BePbCTe (I212121)

This crystal was modelled from BeSnCTe (I212121; itself made from BeSnP2 by substitution) by replacing Sn by Pb.

How was it computed?
r2SCAN: meta-GGA DFT (VASP), gave the structure
PBEsol: plane-wave DFT (GPAW), relaxed for itself
PET-MAD-S 1.6: machine-learned potential, relaxed for itself

Computing times, on virtual CPUs of a shared server
Method | k-points | One run
r2SCAN (VASP) | 10×10×10 | not given
r2SCAN (GPAW) | 10×10×10 | 24 min on 8 CPUs
PBEsol (GPAW) | 10×10×10 | 5.3 min on 8 CPUs
r2SCAN+D3(BJ) (VASP) | 10×10×10 | not given
PET-MAD-S 1.6 | n/a | under 1 s on 1 CPU
One run is the wall time to compute the 8-atom cell from scratch, at fixed geometry with those k-points, plus any analysis of its bands, orbitals and charges, which differs between methods.

The cell's proportions changed by 54% as it relaxed. A machine-learned potential finds that this structure, once disturbed, distorts and gains at least 29 meV per atom. The density of states is a broadened average over interpolated bands, and can be 20% or more from the value at the Fermi level itself. The formation energy's elemental references include diamond-cubic C.

Where are the atoms?
The crystal is orthorhombic (I212121). Its primitive cell in POSCAR format:
BePbCTe
1.0
-2.2714 2.5981 8.1909
2.2714 -2.5981 8.1909
2.2714 2.5981 -8.1909
Be C Pb Te
2 2 2 2
Direct
0.2679 0.0179 0.25
0.2321 0.4821 0.75
0.0254 0.25 0.2754
0.4746 0.75 0.2246
0.84 0.59 0.25
0.66 0.91 0.75
0.25 0.1166 0.8666
0.75 0.3834 0.6334

What does the calculation predict?
Formation energy (eV/atom): r2SCAN gives 0.544, PBEsol gives 0.666, PET-MAD-S 1.6 gives 0.558
Volume per atom (Å³): r2SCAN gives 24.17, PBEsol gives 22.79, PET-MAD-S 1.6 gives 24.13
Density of states at E_F (states/eV per atom): r2SCAN gives 0.36, PBEsol gives 0.48

It has no band gap in r2SCAN.

What is known of its stability?
At 0 K, PET-MAD-S 1.6 finds a vibration that is very soft or unstable. In r2SCAN it is unstable against its elements.